Pd2Au4In3 (C2/c)

The starting structure is a calculated one from the Alexandria database (agm005686657).

How was it computed?
r2SCAN: meta-GGA DFT (our DFT code), gave the structure
PBEsol: plane-wave DFT (our DFT code), relaxed for itself
PET-OMat-S: machine-learned potential, relaxed for itself

Computing times, on virtual CPUs of a shared AMD EPYC server
Method | k-points | One run
r2SCAN (our DFT code) | 4×4×6 | 2.3 min on 2 CPUs
r2SCAN (VASP) | 4×4×6 | not given
PBEsol (our DFT code) | 4×4×6 | 2.4 min on 1 CPU
MS-B86bl (VASP) | 4×4×6 | not given
HSE06 (our DFT code) | 4×4×6 | 76 s on 12 CPUs
PET-OMat-S | n/a | under 1 s on 1 CPU
One run is the wall time to compute the 18-atom cell from scratch, at fixed geometry with those k-points, plus any analysis of its bands, orbitals and charges, which differs between methods.

The density of states is a broadened average over interpolated bands, and can be 20% or more from the value at the Fermi level itself.

Where are the atoms?
data_Pd2Au4In3
_symmetry_space_group_name_H-M 'C2/c'
_symmetry_Int_Tables_number 15
_cell_length_a 12.831
_cell_length_b 9.779
_cell_length_c 5.266
_cell_angle_alpha 90
_cell_angle_beta 96.32
_cell_angle_gamma 90
loop_
_atom_site_label
_atom_site_fract_x
_atom_site_fract_y
_atom_site_fract_z
Pd1 0.1152 0.1334 0.3338
In1 0 0.105 0.75
In2 0.3313 0.1204 0.4179
Au1 0.0504 0.3616 0.022
Au2 0.2811 0.3724 0.1297

What does the calculation predict?
Property | r2SCAN | PBEsol | PET-OMat-S
Formation energy (eV/atom) | −0.300 | −0.277 | −0.272
Volume per atom (Å³) | 18.24 | 17.76 | 18.69
Density of states within 0.4 eV of E_F (states/eV per atom) | 0.28 | 0.30 | n/a
Highest phonon at Γ (cm⁻¹) | n/a | 173 | 155

It has no band gap in r2SCAN. It has none in HSE06 either.

What is known of its stability?
At 0 K, PBEsol finds almost no stiffness against one strain.